Relaxed structures: Mg4CdS5

One point defect at a time was put into Mg4CdS5: S vacancy (site 3 of 5); Li interstitial. The perfect cell has 30 atoms. Its lattice was held, and the atoms relaxed.

Mg4CdS5 (Cm), relaxed in PBE (VASP):
{"group": "Cm", "cell": {"a": 7.034, "b": 4.061, "c": 16.732, "beta": 98.06}, "sites": [["Cd", "2a", 0.4994, 0.5, 0.998], ["Mg", "2a", 0.0987, 0.5, 0.7961], ["Mg", "2a", 0.1996, 0, 0.5989], ["Mg", "2a", 0.3006, 0.5, 0.4018], ["Mg", "2a", 0.4016, 0, 0.205], ["S", "2a", 0.049, 0.5, 0.6472], ["S", "2a", 0.1501, 0, 0.4501], ["S", "2a", 0.2509, 0.5, 0.253], ["S", "2a", 0.3522, 0, 0.0565], ["S", "2a", 0.4478, 0.5, 0.8433]]}

A neutral S vacancy (site 3 of 5) in Mg4CdS5 (Cm), 30-atom cell, relaxed in PBE (VASP):
29
Lattice="-6.0914 -3.5169 0 6.0914 -3.5169 0 2.0305 1.1723 16.5669" pbc="T T T"
S 0.006 -4.692 0.964
S 4.061 -4.682 0.964
S 2.026 -1.175 0.956
Mg 0.01 -4.696 3.439
Mg 4.06 -4.677 3.439
Mg 2.019 -1.179 3.434
S -4.039 -2.359 4.259
S -0.022 -2.357 4.259
S 4.06 -2.319 4.259
Mg -3.94 -2.415 6.74
Mg -0.12 -2.414 6.74
Mg 4.06 -2.205 6.74
S 2.03 -3.518 7.448
S -0.001 0 7.448
Mg -2.03 -3.517 9.668
Mg 2.031 -3.517 9.909
Mg 0.001 0.001 9.909
S -0.032 -4.669 10.663
S -2.029 -1.21 10.663
S 2.063 -1.154 10.664
Mg -0.017 -4.677 13.148
Mg -2.029 -1.193 13.148
Mg 2.044 -1.165 13.148
S 2.019 -5.855 13.952
S 4.06 -2.357 13.952
S 0.01 -2.339 13.964
Cd 2.029 -5.86 16.527
Cd 0.003 -2.343 16.546
Cd 4.061 -2.347 16.527

A neutral Li interstitial in Mg4CdS5 (Cm), 30-atom cell, spin-polarized, relaxed in PBE (VASP):
31
Lattice="-6.0914 -3.5169 0 6.0914 -3.5169 0 2.0305 1.1723 16.5669" pbc="T T T"
Cd -0.101 -6.966 0.05
Cd 2.039 -3.638 0.05
Cd -1.936 -3.463 0.054
S 2.023 -1.176 0.859
S 0.002 -4.682 1.073
S -2.023 -1.174 1.073
Mg 2.027 -1.175 3.362
Mg 0.002 -4.69 3.511
Mg 4.061 -4.687 3.511
S -4.059 -2.374 4.22
S 0.02 -2.333 4.223
S 4.037 -2.328 4.22
Mg -4.057 -2.363 6.664
Mg 0.007 -2.341 6.666
Mg 4.047 -2.332 6.664
S 2.03 -3.528 7.427
S 6.081 -3.512 7.427
S -2.022 -3.512 7.458
Mg -2.028 -3.515 9.904
Mg 2.031 -3.52 9.863
Mg 6.089 -3.515 9.863
S 2.019 -1.179 10.648
S 0.012 -4.696 10.661
S 4.061 -4.676 10.661
Mg 0.089 -4.739 13.092
Mg 4.062 -4.588 13.092
Mg 1.943 -1.223 13.08
S -3.98 -2.394 13.944
S -0.077 -2.389 13.946
S 4.059 -2.249 13.944
Li -2.031 -3.517 14.978
